Relaxed structures: WRh2Cu

In WRh2Cu, every Rh atom was replaced by Co, Ru or Ir. Each began in the structure of WRh2Cu, and the atoms and the lattice relaxed within its symmetry.

WRh2Cu (I4/mmm), relaxed in BLYP (VASP):
{"group": "I4/mmm", "cell": {"a": 3.983, "c": 7.396}, "sites": [["Cu", "2b", 0, 0, 0.5], ["Rh", "4d", 0, 0.5, 0.25], ["W", "2a", 0, 0, 0]]}

WRh2Cu (I4/mmm), relaxed in BEEF-vdW (VASP):
{"group": "I4/mmm", "cell": {"a": 3.928, "c": 7.325}, "sites": [["Cu", "2b", 0, 0, 0.5], ["Rh", "4d", 0, 0.5, 0.25], ["W", "2a", 0, 0, 0]]}

WRh2Cu (I4/mmm), relaxed in r2SCAN+rVV10 (our DFT code):
{"group": "I4/mmm", "cell": {"a": 3.87, "c": 7.22}, "sites": [["Cu", "2b", 0, 0, 0.5], ["Rh", "4d", 0, 0.5, 0.25], ["W", "2a", 0, 0, 0]]}

WRh2Cu (I4/mmm), relaxed in HSE06 (our DFT code):
{"group": "I4/mmm", "cell": {"a": 3.891, "c": 7.148}, "sites": [["Cu", "2b", 0, 0, 0.5], ["Rh", "4d", 0, 0.5, 0.25], ["W", "2a", 0, 0, 0]]}

WRh2Cu (I4/mmm), relaxed in HISS (our DFT code):
{"group": "I4/mmm", "cell": {"a": 3.889, "c": 7.086}, "sites": [["Cu", "2b", 0, 0, 0.5], ["Rh", "4d", 0, 0.5, 0.25], ["W", "2a", 0, 0, 0]]}

WCo2Cu (I4/mmm), relaxed in r2SCAN+rVV10 (our DFT code):
{"group": "I4/mmm", "cell": {"a": 3.697, "c": 6.763}, "sites": [["Co", "4d", 0, 0.5, 0.25], ["Cu", "2b", 0, 0, 0.5], ["W", "2a", 0, 0, 0]]}

WCo2Cu (I4/mmm), relaxed in HISS (our DFT code) (doubtful: a missing or small moment may come from starting with too little spin, or none):
{"group": "I4/mmm", "cell": {"a": 3.709, "c": 6.62}, "sites": [["Co", "4d", 0, 0.5, 0.25], ["Cu", "2b", 0, 0, 0.5], ["W", "2a", 0, 0, 0]]}

WRu2Cu (Fm-3m), unstable to distortion according to a learned potential, relaxed in r2SCAN+rVV10 (our DFT code):
{"group": "Fm-3m", "cell": {"a": 6.019}, "sites": [["Cu", "4b", 0, 0, 0.5], ["Ru", "8c", 0.25, 0.25, 0.25], ["W", "4a", 0, 0, 0]]}

WRu2Cu (Fm-3m), unstable to distortion according to a learned potential, relaxed in HSE06 (our DFT code):
{"group": "Fm-3m", "cell": {"a": 6.02}, "sites": [["Cu", "4b", 0, 0, 0.5], ["Ru", "8c", 0.25, 0.25, 0.25], ["W", "4a", 0, 0, 0]]}

WRu2Cu (Fm-3m), unstable to distortion according to a learned potential, relaxed in HISS (our DFT code):
{"group": "Fm-3m", "cell": {"a": 5.999}, "sites": [["Cu", "4b", 0, 0, 0.5], ["Ru", "8c", 0.25, 0.25, 0.25], ["W", "4a", 0, 0, 0]]}

WIr2Cu (I4/mmm), relaxed in BLYP (VASP):
{"group": "I4/mmm", "cell": {"a": 4.013, "c": 7.461}, "sites": [["Cu", "2b", 0, 0, 0.5], ["Ir", "4d", 0, 0.5, 0.25], ["W", "2a", 0, 0, 0]]}

WIr2Cu (I4/mmm), relaxed in BEEF-vdW (VASP):
{"group": "I4/mmm", "cell": {"a": 3.949, "c": 7.38}, "sites": [["Cu", "2b", 0, 0, 0.5], ["Ir", "4d", 0, 0.5, 0.25], ["W", "2a", 0, 0, 0]]}

WIr2Cu (I4/mmm), relaxed in r2SCAN+rVV10 (our DFT code):
{"group": "I4/mmm", "cell": {"a": 3.9, "c": 7.284}, "sites": [["Cu", "2b", 0, 0, 0.5], ["Ir", "4d", 0, 0.5, 0.25], ["W", "2a", 0, 0, 0]]}

WIr2Cu (I4/mmm), relaxed in HSE06 (our DFT code):
{"group": "I4/mmm", "cell": {"a": 3.917, "c": 7.231}, "sites": [["Cu", "2b", 0, 0, 0.5], ["Ir", "4d", 0, 0.5, 0.25], ["W", "2a", 0, 0, 0]]}

WIr2Cu (I4/mmm), relaxed in HISS (our DFT code):
{"group": "I4/mmm", "cell": {"a": 3.918, "c": 7.155}, "sites": [["Cu", "2b", 0, 0, 0.5], ["Ir", "4d", 0, 0.5, 0.25], ["W", "2a", 0, 0, 0]]}

WCo2Cu (I4/mmm), held on the lattice of WRh2Cu, spin-polarized, relaxed in r2SCAN (our DFT code):
{"group": "I4/mmm", "cell": {"a": 3.883, "c": 7.234}, "sites": [["Co", "4d", 0, 0.5, 0.25], ["Cu", "2b", 0, 0, 0.5], ["W", "2a", 0, 0, 0]]}

WCo2Cu (I4/mmm), held on the lattice of WRh2Cu, spin-polarized, relaxed in PBEsol (our DFT code):
{"group": "I4/mmm", "cell": {"a": 3.855, "c": 7.247}, "sites": [["Co", "4d", 0, 0.5, 0.25], ["Cu", "2b", 0, 0, 0.5], ["W", "2a", 0, 0, 0]]}

WCo2Cu (I4/mmm), held on the lattice of WRh2Cu, spin-polarized, relaxed in r2SCAN+rVV10 (our DFT code):
{"group": "I4/mmm", "cell": {"a": 3.87, "c": 7.22}, "sites": [["Co", "4d", 0, 0.5, 0.25], ["Cu", "2b", 0, 0, 0.5], ["W", "2a", 0, 0, 0]]}

WCo2Cu (I4/mmm), held on the lattice of WRh2Cu, spin-polarized, relaxed in HSE06 (our DFT code) (doubtful):
{"group": "I4/mmm", "cell": {"a": 3.891, "c": 7.149}, "sites": [["Co", "4d", 0, 0.5, 0.25], ["Cu", "2b", 0, 0, 0.5], ["W", "2a", 0, 0, 0]]}

WCo2Cu (I4/mmm), held on the lattice of WRh2Cu, spin-polarized, relaxed in HISS (our DFT code) (doubtful):
{"group": "I4/mmm", "cell": {"a": 3.888, "c": 7.087}, "sites": [["Co", "4d", 0, 0.5, 0.25], ["Cu", "2b", 0, 0, 0.5], ["W", "2a", 0, 0, 0]]}
